Relaxed structures: In3Ga3P4Sb2

Shear strain was applied to In3Ga3P4Sb2 between [11-20] and [1-100]. The strain is the decrease of the right angle between them, in hundredths of a radian. Indices refer to the conventional cell of the ordered crystal (P3m1). Only the atoms relaxed in the strained cells.

In3Ga3P4Sb2 (P3m1), relaxed in GAM (VASP):
{"group": "P3m1", "cell": {"a": 4.237, "c": 20.918}, "sites": [["Ga", "1a", 0, 0, 0.8247], ["Ga", "1b", "1/3", "2/3", 0.0023], ["Ga", "1c", "2/3", "1/3", 0.6767], ["In", "1a", 0, 0, 0.3214], ["In", "1b", "1/3", "2/3", 0.5213], ["In", "1c", "2/3", "1/3", 0.1572], ["P", "1b", "1/3", "2/3", 0.1166], ["P", "1b", "1/3", "2/3", 0.6432], ["P", "1c", "2/3", "1/3", 0.2809], ["P", "1c", "2/3", "1/3", 0.7913], ["Sb", "1a", 0, 0, 0.4596], ["Sb", "1a", 0, 0, 0.9548]]}

In3Ga3P4Sb2 (P3m1), relaxed in r2SCAN+rVV10 (our DFT code):
{"group": "P3m1", "cell": {"a": 4.153, "c": 20.519}, "sites": [["Ga", "1a", 0, 0, 0.825], ["Ga", "1b", "1/3", "2/3", 0.0005], ["Ga", "1c", "2/3", "1/3", 0.6774], ["In", "1a", 0, 0, 0.3227], ["In", "1b", "1/3", "2/3", 0.5217], ["In", "1c", "2/3", "1/3", 0.1564], ["P", "1b", "1/3", "2/3", 0.115], ["P", "1b", "1/3", "2/3", 0.6447], ["P", "1c", "2/3", "1/3", 0.2809], ["P", "1c", "2/3", "1/3", 0.7926], ["Sb", "1a", 0, 0, 0.4593], ["Sb", "1a", 0, 0, 0.9538]]}

In3Ga3P4Sb2 (P3m1), relaxed in HISS+SOC (our DFT code):
{"group": "P3m1", "cell": {"a": 4.139, "c": 20.444}, "sites": [["Ga", "1a", 0, 0, 0.8253], ["Ga", "1b", "1/3", "2/3", 0.0009], ["Ga", "1c", "2/3", "1/3", 0.6771], ["In", "1a", 0, 0, 0.323], ["In", "1b", "1/3", "2/3", 0.5202], ["In", "1c", "2/3", "1/3", 0.157], ["P", "1b", "1/3", "2/3", 0.1157], ["P", "1b", "1/3", "2/3", 0.6434], ["P", "1c", "2/3", "1/3", 0.2813], ["P", "1c", "2/3", "1/3", 0.7924], ["Sb", "1a", 0, 0, 0.4594], ["Sb", "1a", 0, 0, 0.9542]]}

In3Ga3P4Sb2 (P3m1), +1.5% shear strain between [11-20] and [1-100], relaxed in r2SCAN (our DFT code):
12
Lattice="2.112 3.6268 0 2.0578 -3.5955 0 0 0 -20.5906" pbc="T T T"
Sb 2.089 1.219 -19.643
Ga 2.093 1.219 -16.989
P 2.072 -1.188 -16.319
Ga 2.068 -1.188 -13.949
P 4.159 0.032 -13.271
In 0.005 0 -10.738
Sb 2.084 1.22 -9.46
In 2.108 1.219 -6.643
P 2.078 -1.188 -5.783
In 2.087 -1.188 -3.22
P 4.168 0.031 -2.368
Ga 0.007 0 -0.012

In3Ga3P4Sb2 (P3m1), +1.5% shear strain between [11-20] and [1-100], relaxed in PBEsol (our DFT code):
12
Lattice="2.1023 3.6102 0 2.0484 -3.5791 0 0 0 -20.5068" pbc="T T T"
Sb 2.08 1.214 -19.558
Ga 2.085 1.213 -16.913
P 2.062 -1.183 -16.253
Ga 2.059 -1.183 -13.886
P 4.139 0.031 -13.219
In 0.004 0 -10.698
Sb 2.073 1.214 -9.419
In 2.1 1.214 -6.616
P 2.069 -1.183 -5.762
In 2.077 -1.183 -3.211
P 4.149 0.031 -2.364
Ga 0.008 0 -0.014

In3Ga3P4Sb2 (P3m1), +1.5% shear strain between [11-20] and [1-100], relaxed in r2SCAN+rVV10 (our DFT code):
12
Lattice="2.1032 3.6117 0 2.0493 -3.5806 0 0 0 -20.5189" pbc="T T T"
Sb 2.081 1.214 -19.571
Ga 2.085 1.214 -16.928
P 2.062 -1.183 -16.264
Ga 2.059 -1.183 -13.9
P 4.14 0.031 -13.228
In 0.005 0.001 -10.704
Sb 2.075 1.215 -9.425
In 2.101 1.214 -6.621
P 2.07 -1.183 -5.763
In 2.079 -1.183 -3.209
P 4.151 0.031 -2.36
Ga 0.007 0 -0.011

In3Ga3P4Sb2 (P3m1), +1.5% shear strain between [11-20] and [1-100], relaxed in HISS+SOC (our DFT code):
12
Lattice="2.0963 3.5998 0 2.0425 -3.5688 0 0 0 -20.4433" pbc="T T T"
Sb 2.075 1.21 -19.508
Ga 2.078 1.211 -16.874
P 2.056 -1.178 -16.199
Ga 2.054 -1.177 -13.842
P 4.131 0.034 -13.153
In 4.129 0.028 -10.635
Sb 2.069 1.208 -9.39
In 2.097 1.21 -6.603
P 2.066 -1.179 -5.751
In 2.072 -1.18 -3.209
P 2.096 3.6 -2.365
Ga 0.007 -0.001 -0.019

In3Ga3P4Sb2 (P3m1), +3% shear strain between [11-20] and [1-100], relaxed in r2SCAN (our DFT code):
12
Lattice="2.1391 3.6425 0 2.0308 -3.5799 0 0 0 -20.5906" pbc="T T T"
Sb 2.092 1.235 -19.643
Ga 2.101 1.234 -16.99
P 2.058 -1.173 -16.318
Ga 2.052 -1.173 -13.949
P 4.149 0.063 -13.27
In 0.011 0.002 -10.738
Sb 2.084 1.237 -9.46
In 2.132 1.234 -6.643
P 2.071 -1.173 -5.784
In 2.089 -1.173 -3.22
P 4.167 0.062 -2.369
Ga 0.013 -0.001 -0.012

In3Ga3P4Sb2 (P3m1), +3% shear strain between [11-20] and [1-100], relaxed in PBEsol (our DFT code):
12
Lattice="2.1293 3.6258 0 2.0215 -3.5635 0 0 0 -20.5068" pbc="T T T"
Sb 2.084 1.229 -19.558
Ga 2.094 1.228 -16.914
P 2.048 -1.167 -16.253
Ga 2.042 -1.167 -13.887
P 4.126 0.063 -13.219
In 0.007 0.001 -10.698
Sb 2.07 1.231 -9.419
In 2.125 1.228 -6.616
P 2.063 -1.168 -5.762
In 2.08 -1.167 -3.211
P 4.148 0.062 -2.364
Ga 0.015 0 -0.014

In3Ga3P4Sb2 (P3m1), +3% shear strain between [11-20] and [1-100], relaxed in r2SCAN+rVV10 (our DFT code):
12
Lattice="2.1302 3.6273 0 2.0223 -3.565 0 0 0 -20.5189" pbc="T T T"
Sb 2.084 1.23 -19.572
Ga 2.094 1.229 -16.929
P 2.049 -1.168 -16.263
Ga 2.042 -1.168 -13.9
P 4.128 0.063 -13.228
In 0.01 0.002 -10.704
Sb 2.073 1.232 -9.424
In 2.126 1.229 -6.621
P 2.064 -1.168 -5.763
In 2.081 -1.168 -3.209
P 4.15 0.062 -2.36
Ga 0.015 -0.001 -0.011

In3Ga3P4Sb2 (P3m1), +3% shear strain between [11-20] and [1-100], relaxed in HISS+SOC (our DFT code):
12
Lattice="2.1232 3.6154 0 2.0156 -3.5533 0 0 0 -20.4433" pbc="T T T"
Sb 2.078 1.226 -19.507
Ga 2.087 1.225 -16.872
P 2.044 -1.163 -16.2
Ga 2.038 -1.162 -13.844
P 4.12 0.066 -13.154
In 4.137 0.062 -10.637
Sb 2.066 1.228 -9.39
In 2.119 1.223 -6.602
P 2.058 -1.166 -5.751
In 2.073 -1.165 -3.209
P 4.137 0.061 -2.365
Ga 0.014 -0.001 -0.019

In3Ga3P4Sb2 (P3m1), +4.5% shear strain between [11-20] and [1-100], relaxed in r2SCAN (our DFT code):
12
Lattice="2.1662 3.6581 0 2.0037 -3.5643 0 0 0 -20.5906" pbc="T T T"
Sb 2.097 1.251 -19.644
Ga 2.109 1.248 -16.99
P 2.044 -1.157 -16.318
Ga 2.036 -1.158 -13.95
P 4.138 0.096 -13.27
In 0.026 0.003 -10.738
Sb 2.079 1.252 -9.46
In 2.154 1.25 -6.643
P 2.063 -1.157 -5.784
In 2.089 -1.158 -3.22
P 4.164 0.094 -2.369
Ga 0.02 -0.001 -0.012

In3Ga3P4Sb2 (P3m1), +4.5% shear strain between [11-20] and [1-100], relaxed in PBEsol (our DFT code):
12
Lattice="2.1563 3.6413 0 1.9945 -3.548 0 0 0 -20.5068" pbc="T T T"
Sb 2.089 1.245 -19.559
Ga 2.103 1.242 -16.914
P 2.034 -1.153 -16.252
Ga 2.025 -1.152 -13.887
P 4.112 0.095 -13.219
In 0.019 0.002 -10.698
Sb 2.063 1.245 -9.418
In 2.149 1.245 -6.616
P 2.057 -1.151 -5.762
In 2.083 -1.152 -3.211
P 4.147 0.094 -2.364
Ga 0.023 0 -0.014

In3Ga3P4Sb2 (P3m1), +4.5% shear strain between [11-20] and [1-100], relaxed in GAM (VASP):
12
Lattice="2.2013 3.7174 0 2.0361 -3.622 0 0 0 -20.9178" pbc="T T T"
Sb 2.127 1.268 -19.973
Ga 2.133 1.27 -17.251
P 2.081 -1.171 -16.553
Ga 2.072 -1.172 -14.155
P 4.222 0.103 -13.453
In 0.035 0.005 -10.905
Sb 2.125 1.272 -9.612
In 2.179 1.268 -6.722
P 2.095 -1.178 -5.875
In 2.113 -1.18 -3.29
P 4.23 0.092 -2.44
Ga 0.013 -0.004 -0.049

In3Ga3P4Sb2 (P3m1), +4.5% shear strain between [11-20] and [1-100], relaxed in r2SCAN+rVV10 (our DFT code):
12
Lattice="2.1572 3.6429 0 1.9953 -3.5494 0 0 0 -20.5189" pbc="T T T"
Sb 2.089 1.246 -19.572
Ga 2.102 1.243 -16.929
P 2.035 -1.153 -16.263
Ga 2.025 -1.153 -13.9
P 4.116 0.095 -13.227
In 0.023 0.003 -10.704
Sb 2.068 1.247 -9.424
In 2.148 1.245 -6.621
P 2.056 -1.152 -5.763
In 2.083 -1.153 -3.209
P 4.148 0.093 -2.36
Ga 0.022 -0.001 -0.011

In3Ga3P4Sb2 (P3m1), +4.5% shear strain between [11-20] and [1-100], relaxed in HISS+SOC (our DFT code):
12
Lattice="2.1501 3.6309 0 1.9888 -3.5378 0 0 0 -20.4433" pbc="T T T"
Sb 2.083 1.24 -19.507
Ga 2.095 1.241 -16.872
P 2.03 -1.146 -16.202
Ga 2.023 -1.146 -13.847
P 4.111 0.099 -13.156
In 0.012 0.001 -10.641
Sb 2.062 1.243 -9.388
In 2.139 1.238 -6.599
P 2.048 -1.151 -5.749
In 2.074 -1.151 -3.206
P 4.134 0.091 -2.364
Ga 0.021 -0.002 -0.018
